Relaxed structures: Ba2ZrTiO6

One point defect at a time was put into Ba2ZrTiO6: Ba vacancy; Ti-on-Ba antisite. The perfect cell has 30 atoms. Its lattice was held, and the atoms relaxed.

A neutral Ti-on-Ba antisite in Ba2ZrTiO6 (Fm-3m), 30-atom cell, spin-polarized, relaxed in PBEsol (Quantum ESPRESSO):
30
Lattice="-2.8832 2.8832 -4.0775 2.8832 -2.8832 -4.0775 -8.6497 -8.6497 4.0775" pbc="T T T"
O -0.01 -0.172 -5.766
O -2.885 -2.818 -5.731
Zr -5.703 -5.886 -3.869
O -4.358 -4.322 -3.875
Ti -8.682 -8.614 -3.758
O -1.538 -4.308 -3.772
Ti -2.895 -2.875 -3.768
Zr -0.08 0.067 -3.791
O -1.548 1.545 -3.77
O -1.461 -1.486 -3.669
O -4.28 -1.44 -3.733
O -7.419 -7.044 -3.441
Ba -5.824 -8.647 -1.858
Ba -5.748 -2.911 -1.775
O -2.949 -2.946 -1.767
O -5.724 -5.703 -1.653
Ba -2.861 -5.706 -1.722
Ba -0.015 -2.824 -1.711
Ba -2.948 -0.005 -1.725
O -4.392 -7.326 0.197
Ti -5.765 -5.735 0.208
O -7.093 -7.262 0.325
Zr -2.903 -2.857 0.331
O -1.489 -1.288 0.316
O -4.351 -4.418 0.43
O -7.091 -4.399 0.537
O -7.071 -9.865 0.703
Ti -5.743 -8.4 1.27
O -5.685 -6.354 2.29
O -8.808 -8.438 2.531
